Crystal record: MnFeNi4Pt2 (I4/mmm)

MnFeNi4Pt2 was derived from MnFeNi6 (Fm-3m; itself made from Ni3Fe by substitution) by replacing 33.3% of the Ni by Pt in an ordered pattern.

Structure relaxed by PBEsol in a DFT program. Relaxed separately: the machine-learned potential PET-OMat-S.

Computing times, on virtual CPUs of a shared Intel Xeon (Granite Rapids) server
Method | k-points | One run
PBEsol | 10×10×10 | 1.9 min on 4 CPUs
PET-OMat-S | n/a | under 1 s on 1 CPU
One run is the wall time to compute the 8-atom cell from scratch, at fixed geometry with those k-points, plus any analysis of its bands, orbitals and charges, which differs between methods.

The density of states is a broadened average over interpolated bands, and can be 20% or more from the value at the Fermi level itself. The formation energy's elemental references include antiferromagnetic fcc Mn. Bulk MnFeNi4Pt2 was computed with parallel spins. At its relaxed geometry under PBEsol, the lower of two antiparallel starts ends about 50 meV per magnetic atom higher, and no other order was tried.

The crystal is tetragonal (I4/mmm). Its primitive cell in fractional coordinates:
a, b, c = 5.154, 5.144, 5.144 Å; α, β, γ = 60.14°, 59.93°, 59.93°
Mn 0 0 0
Fe 0.5 0.5 0.5
Pt 0.5 0 0
Pt 0 0.5 0.5
Ni 0 0 0.5
Ni 0 0.5 0
Ni 0.5 0.5 0
Ni 0.5 0 0.5

At 0 K, PET-OMat-S finds no imaginary vibration in a supercell of 64 atoms. Its PBEsol energy of mixing from MnFeNi6 and MnFePt6 in the Fm-3m structure is −36 meV/atom.

Property | Method and value
Formation energy (eV/atom) | PBEsol gives −0.181, PET-OMat-S gives −0.213
Spin moment per atom (μB) | PBEsol gives 1.21
Volume per atom (Å³) | PBEsol gives 12.05, PET-OMat-S gives 12.52
Bulk modulus (GPa) | PET-OMat-S gives 172
Density of states within 0.4 eV of E_F (states/eV per atom) | PBEsol gives 0.88

It has no band gap in PBEsol.